Relaxed structures: LaAlO3

The amount of Zn in LaAlO3 was varied, by putting it in place of one Al atom in cells of 40 and 20 atoms. In each cell the atoms and the lattice relaxed.

Zn substituting for Al in LaAlO3 (Imma), 12.5% Zn, spin-polarized, relaxed in r2SCAN (VASP):
{"group": "C2/m", "cell": {"a": 10.827, "b": 10.758, "c": 9.332, "beta": 125.45}, "sites": [["Al", "2b", 0, 0.5, 0], ["Al", "4e", 0.25, 0.25, 0], ["Al", "4h", 0, 0.2498, 0.5], ["Al", "4i", 0.2473, 0.5, 0.4946], ["La", "4i", 0.1254, 0.5, 0.7495], ["La", "4i", 0.1262, 0, 0.751], ["La", "8j", 0.1258, 0.2484, 0.2499], ["O", "4i", 0.1022, 0.5, 0.2489], ["O", "4i", 0.1042, 0, 0.2634], ["O", "8j", 0.1007, 0.2477, 0.7488], ["O", "8j", 0.1352, 0.3748, 0.5212], ["O", "8j", 0.1354, 0.3754, 0.0218], ["O", "8j", 0.1387, 0.1256, 0.5278], ["O", "8j", 0.1455, 0.1299, 0.0304], ["Zn", "2a", 0, 0, 0]]}

Zn substituting for Al in LaAlO3 (Imma), 12.5% Zn, spin-polarized, relaxed in PBEsol (VASP):
{"group": "C2/m", "cell": {"a": 10.812, "b": 10.72, "c": 9.302, "beta": 125.51}, "sites": [["Al", "2b", 0, 0.5, 0], ["Al", "4e", 0.25, 0.25, 0], ["Al", "4h", 0, 0.2497, 0.5], ["Al", "4i", 0.2473, 0.5, 0.4948], ["La", "4i", 0.1256, 0.5, 0.7494], ["La", "4i", 0.1269, 0, 0.7512], ["La", "8j", 0.1262, 0.2481, 0.2497], ["O", "4i", 0.0994, 0.5, 0.2489], ["O", "4i", 0.1009, 0, 0.2628], ["O", "8j", 0.0978, 0.2473, 0.7488], ["O", "8j", 0.1368, 0.3749, 0.5247], ["O", "8j", 0.1369, 0.3754, 0.0249], ["O", "8j", 0.1404, 0.1256, 0.5308], ["O", "8j", 0.1476, 0.1297, 0.0345], ["Zn", "2a", 0, 0, 0]]}

Zn substituting for Al in LaAlO3 (Imma), 25% Zn, relaxed in r2SCAN (VASP):
{"group": "P2/m", "cell": {"a": 5.46, "b": 5.38, "c": 7.664, "beta": 90.06}, "sites": [["Al", "1b", 0, 0.5, 0], ["Al", "1f", 0, 0.5, 0.5], ["Al", "1g", 0.5, 0, 0.5], ["La", "2m", 0.0021, 0, 0.7491], ["La", "2n", 0.4976, 0.5, 0.7502], ["O", "2m", 0.439, 0, 0.2627], ["O", "2n", 0.0556, 0.5, 0.2529], ["O", "4o", 0.2416, 0.2605, 0.968], ["O", "4o", 0.2485, 0.2512, 0.5293], ["Zn", "1d", 0.5, 0, 0]]}

Zn substituting for Al in LaAlO3 (Imma), 25% Zn, relaxed in PBEsol (VASP):
{"group": "P2/m", "cell": {"a": 5.451, "b": 5.358, "c": 7.635, "beta": 90.04}, "sites": [["Al", "1b", 0, 0.5, 0], ["Al", "1f", 0, 0.5, 0.5], ["Al", "1g", 0.5, 0, 0.5], ["La", "2m", 0.003, 0, 0.7492], ["La", "2n", 0.4968, 0.5, 0.7502], ["O", "2m", 0.4339, 0, 0.2621], ["O", "2n", 0.0604, 0.5, 0.2527], ["O", "4o", 0.2417, 0.26, 0.9646], ["O", "4o", 0.2487, 0.2512, 0.532], ["Zn", "1d", 0.5, 0, 0]]}
